Relaxed structures: AlBAs2

In AlBAs2, every B atom was replaced by P, Ga or In. Each began in the structure of AlBAs2, and the atoms and the lattice relaxed within its symmetry.

AlBAs2 (P-3m1), unstable to distortion according to a learned potential, relaxed in rVV10 (VASP):
{"group": "P-3m1", "cell": {"a": 3.482, "c": 14.413}, "sites": [["Al", "2c", 0, 0, 0.2126], ["As", "2d", "1/3", "2/3", 0.4001], ["As", "2d", "1/3", "2/3", 0.8917], ["B", "2c", 0, 0, 0.3628]]}

AlGaAs2 (P-3m1), unstable to distortion according to a learned potential, relaxed in rVV10 (VASP):
{"group": "P-3m1", "cell": {"a": 4.062, "c": 13.975}, "sites": [["Al", "2c", 0, 0, 0.1531], ["As", "2d", "1/3", "2/3", 0.4057], ["As", "2d", "1/3", "2/3", 0.8982], ["Ga", "2c", 0, 0, 0.3469]]}

AlInAs2 (P-3m1), unstable to distortion according to a learned potential, relaxed in rVV10 (VASP):
{"group": "P-3m1", "cell": {"a": 4.037, "c": 15.01}, "sites": [["Al", "2c", 0, 0, 0.1419], ["As", "2d", "1/3", "2/3", 0.4457], ["As", "2d", "1/3", "2/3", 0.9061], ["In", "2c", 0, 0, 0.3279]]}

AlPAs2 (P-3m1), held on the lattice of AlBAs2, relaxed in rVV10 (VASP):
{"group": "P-3m1", "cell": {"a": 3.482, "c": 14.415}, "sites": [["Al", "2c", 0, 0, 0.1705], ["As", "2d", "1/3", "2/3", 0.422], ["As", "2d", "1/3", "2/3", 0.9193], ["P", "2c", 0, 0, 0.3317]]}
